Trigonal AgCu2Al3 from first principles

AgCu2Al3 was derived from RhCu2Al3 (P-3m1) by replacing Rh by Ag.

Method
Our DFT code relaxed the cell in r2SCAN, with our DFT code's soft PAW datasets, plane waves to 500 eV, Gaussian smearing of 0.1 eV. A copy was also relaxed with the hybrid HSE06 (our DFT code).

Computing times, on virtual CPUs of a shared AMD EPYC server
Method | k-points | One run
r2SCAN (our DFT code) | 11×11×7 | 37 s on 1 CPU
mBEEF (VASP) | 11×11×7 | not given
r2SCAN+SOC (our DFT code) | 11×11×7 | 63 s on 1 CPU
HSE03+SOC (our DFT code) | 9×9×6 | 80 s on 16 CPUs
HSE06 (our DFT code) | 9×9×6 | 37 s on 4 CPUs
One run is the wall time to compute the 6-atom cell from scratch, at fixed geometry with those k-points, plus any analysis of its bands, orbitals and charges, which differs between methods.

A machine-learned potential finds that this structure, once disturbed, distorts and gains at least 37 meV per atom. The plasma energy is the unscreened one, from the bands' slopes on the Fermi surface, which was sampled on a fine grid of its own, and not on the k-mesh. It is not the plasmon's energy, which is shifted by transitions between bands. Among metals that have been measured, Drude fits to optical data mostly come within 10% of such values for simple and noble metals. They are up to about 40% lower for transition metals and their compounds, and lower still for strongly correlated ones. The mean over directions is a root mean square. The product ρλ of resistivity and mean free path follows from the Fermi surface alone, which was sampled on a fine grid of its own, and not on the k-mesh. It assumes one mean free path λ for all electrons, and gives neither ρ nor λ by itself. The smaller it is, the less resistivity a thin film's or wire's surfaces add. As a guide to real films it is rough: among metals that have been measured, fits to resistivity against thickness match it for some, and are larger for most, at times tenfold. The mean over directions is a harmonic one. HSE06 tends to make a metal's bands too wide and its moments too large, so a GGA is often nearer to measurement.

Properties
Property | Method and value
Formation energy (eV/atom) | r2SCAN gives −0.047, HSE06 gives −0.044
Volume per atom (Å³) | r2SCAN gives 14.09, HSE06 gives 14.47
Drude plasma energy (mean over directions), in eV | r2SCAN gives 6.75
Resistivity times mean free path, ρλ (mean over directions), in 10⁻¹⁶ Ω m² | r2SCAN gives 10.2

It has no band gap in r2SCAN. It has none in HSE03+SOC or HSE06 either.

Stability
At 0 K, HSE06 finds no imaginary vibration at the zone centre, though the machine-learned potential PET-MAD-S 1.6 finds almost no stiffness against one strain.

Structure
The crystal is trigonal (P-3m1). Its primitive cell in JSON:
{"lattice_angstrom": [[4.291, 0.0, 0.0], [-2.1455, 3.7161, 0.0], [0.0, 0.0, 5.3031]], "species": ["Al", "Al", "Al", "Cu", "Cu", "Ag"], "fractional": [[0.0, 0.0, 0.5], [0.3333, 0.6667, 0.8076], [0.6667, 0.3333, 0.1924], [0.3333, 0.6667, 0.3242], [0.6667, 0.3333, 0.6758], [0.0, 0.0, 0.0]]}